Relaxed structures: KLaSiS4

In KLaSiS4, one La atom in 4 was replaced by Y or Ba. All runs used one cell of 28 atoms, in which the atoms and the lattice relaxed.

Y substituting for La in KLaSiS4 (P21/m), 1 in 4, relaxed in r2SCAN (VASP):
28
Lattice="3.9801 0 8.2968 -6.5636 6.6253 -0.0104 -6.5636 -6.6253 -0.0104" pbc="T T T"
K -4.914 -1.656 0.549
K -4.953 4.969 0.53
S -4.311 -4.999 1.33
S -4.311 1.686 1.33
S -0.724 0.002 2.242
S -7.287 3.311 2.231
S -7.171 -3.283 2.367
S -7.171 -0.03 2.367
Si -5.962 -5.013 2.622
Si -5.962 1.7 2.622
S -3.898 -1.656 3.617
S -3.655 4.969 3.609
La -9.242 1.598 3.699
La -2.679 1.715 3.709
Y -6.502 -1.656 4.571
La 0.126 -1.656 4.577
S -5.421 -5.158 4.675
S -5.421 1.845 4.675
Si -3.266 -1.656 5.642
Si -3.104 4.969 5.669
S -1.969 -3.3 5.992
S -8.353 -0.02 5.983
S -1.969 -0.013 5.992
S -1.789 3.332 5.993
S -4.975 -1.656 6.86
S -4.769 4.969 6.944
K -4.203 -4.957 7.735
K -4.203 1.644 7.735

Y substituting for La in KLaSiS4 (P21/m), 1 in 4, relaxed in PBEsol (VASP):
28
Lattice="3.8956 0 8.2495 -6.4664 6.5164 0.0099 -6.4664 -6.5164 0.0099" pbc="T T T"
K -4.893 4.887 0.547
K -4.847 -1.629 0.561
S -10.714 1.592 1.337
S -4.248 1.666 1.327
S -0.763 -0.029 2.232
S -7.23 3.287 2.242
S -7.106 -3.203 2.369
S -7.106 -0.055 2.369
Si -5.897 -4.936 2.626
Si -5.897 1.677 2.626
S -3.845 -1.629 3.597
S -3.594 4.887 3.592
La -9.119 1.569 3.717
La -2.653 1.689 3.707
Y -6.424 -1.629 4.566
La 0.115 -1.629 4.552
S -5.369 -5.081 4.687
S -5.369 1.823 4.687
Si -3.22 -1.629 5.629
Si -3.061 4.887 5.662
S -1.917 -3.272 5.977
S -8.207 0.009 5.991
S -1.917 0.014 5.977
S -1.741 3.249 5.981
S -4.929 -1.629 6.852
S -4.724 4.887 6.942
K -4.155 -4.867 7.716
K -4.155 1.609 7.716

Ba substituting for La in KLaSiS4 (P21/m), 1 in 4, relaxed in r2SCAN (VASP):
28
Lattice="4.1521 0 8.5099 -6.7663 6.4249 -0.0487 -6.7663 -6.4249 -0.0487" pbc="T T T"
K -5.142 -1.606 0.5
K -5.019 4.819 0.476
S -4.404 -4.791 1.374
S -4.404 1.579 1.374
S -7.496 -3.261 2.185
S -7.496 0.048 2.185
S -0.669 -0.039 2.249
S -7.435 3.251 2.2
Si -6.122 -4.829 2.575
Si -6.122 1.616 2.575
La -9.539 1.628 3.736
S -3.784 4.819 3.721
S -3.589 -1.606 3.775
La -2.773 1.585 3.785
S -5.588 -4.908 4.639
La 0.152 -1.606 4.638
S -5.588 1.695 4.639
Ba -6.581 -1.606 4.72
Si -3.353 4.819 5.817
Si -3.152 -1.606 5.863
S -1.831 -3.253 6.168
S -1.831 0.04 6.168
S -8.878 0.066 6.172
S -2.112 3.146 6.221
S 1.688 -1.606 7.064
S -4.741 -1.606 7.206
K -4.378 -4.822 7.899
K -4.378 1.609 7.899

Ba substituting for La in KLaSiS4 (P21/m), 1 in 4, relaxed in PBEsol (VASP):
28
Lattice="4.0553 0 8.4807 -6.6565 6.2981 -0.0251 -6.6565 -6.2981 -0.0251" pbc="T T T"
K -5.076 -1.575 0.509
K -4.957 4.724 0.492
S -4.329 -4.697 1.385
S -4.329 1.548 1.385
S -7.424 -3.155 2.208
S -0.719 -0.058 2.24
S -7.424 0.006 2.208
S -7.375 3.207 2.215
Si -6.048 -4.728 2.59
Si -6.048 1.579 2.59
S -3.715 4.724 3.713
S -3.52 -1.575 3.774
La -9.393 1.588 3.77
La -2.737 1.561 3.795
La 0.127 -1.575 4.608
S -5.526 -4.821 4.66
Ba -6.482 -1.575 4.73
S -5.526 1.672 4.66
Si -3.305 4.724 5.817
Si -3.103 -1.575 5.871
S -1.774 -3.218 6.17
S -8.713 0.097 6.2
S -1.774 0.069 6.17
S -2.057 3.052 6.225
S 1.625 -1.575 7.04
S -4.693 -1.575 7.218
K -4.328 -4.733 7.904
K -4.328 1.584 7.904
